Hexagonal SrReH9 from first principles

The starting structure is that of BaReH9 (P6_3/mmc), with Ba replaced by Sr.

How was it computed?
VASP relaxed the cell in PBE, with PBE PAW potentials (H, Sr_sv, Re), a 520 eV cutoff, Gaussian smearing of 0.02 eV. That geometry also served for the hybrid HSE06@PBE (GPAW).

Spin-orbit coupling is left out of the properties listed below, though the crystal holds Re.

What does the calculation predict?
Method | Band gap (eV) | Formation energy (eV/atom) | Volume per atom (Å³) | Mean static permittivity
PBE | 3.69 | −0.252 | 9.26 | 14.9
HSE06@PBE | 4.81 | n/a | n/a | n/a

In PBE the gap is direct; the valence edge is mainly H s and Re p; the conduction edge is mainly Re d. Local-orbital LDA in the program SIESTA disagrees on the formation energy, giving −0.535 eV/atom.

What is known of its stability?
At 0 K, PBE finds no imaginary vibration at the zone centre.

Where are the atoms?
The crystal is hexagonal (P63/mmc). Its primitive cell in extended XYZ format, in Å:
22
Lattice="5.0481 0 0 -2.5241 4.3718 0 0 0 9.2306" pbc="T T T"
H 2.524 0.243 8.131
H 3.575 2.064 8.131
H 1.473 2.064 8.131
H 1.051 2.308 3.515
H 1.075 0.62 6.923
H 0 1.241 2.308
H -1.449 3.751 2.308
H 3.974 0.62 6.923
H 2.524 3.131 6.923
H 1.449 3.751 2.308
H 3.575 2.064 5.715
H 0 4.129 1.1
H 1.051 2.308 1.1
H 1.473 2.064 5.715
H 2.524 0.243 5.715
H -1.051 2.308 3.515
H 0 4.129 3.515
H -1.051 2.308 1.1
Sr 0 0 4.615
Sr 0 0 0
Re 2.524 1.457 6.923
Re 0 2.915 2.308

Computing times, on virtual CPUs of a shared server
Method | k-points | One run
PBE (VASP) | 5×5×3 | not given
r2SCAN (Quantum ESPRESSO) | 5×5×3 | 2.4 min on 2 CPUs
HSE06@PBE (GPAW) | 3×3×1 | not given
PET-OMat-S+D3(BJ) | n/a | under 1 s on 1 CPU
One run is the wall time to compute the 22-atom cell from scratch, at fixed geometry with those k-points, plus any analysis of its bands, orbitals and charges, which differs between methods.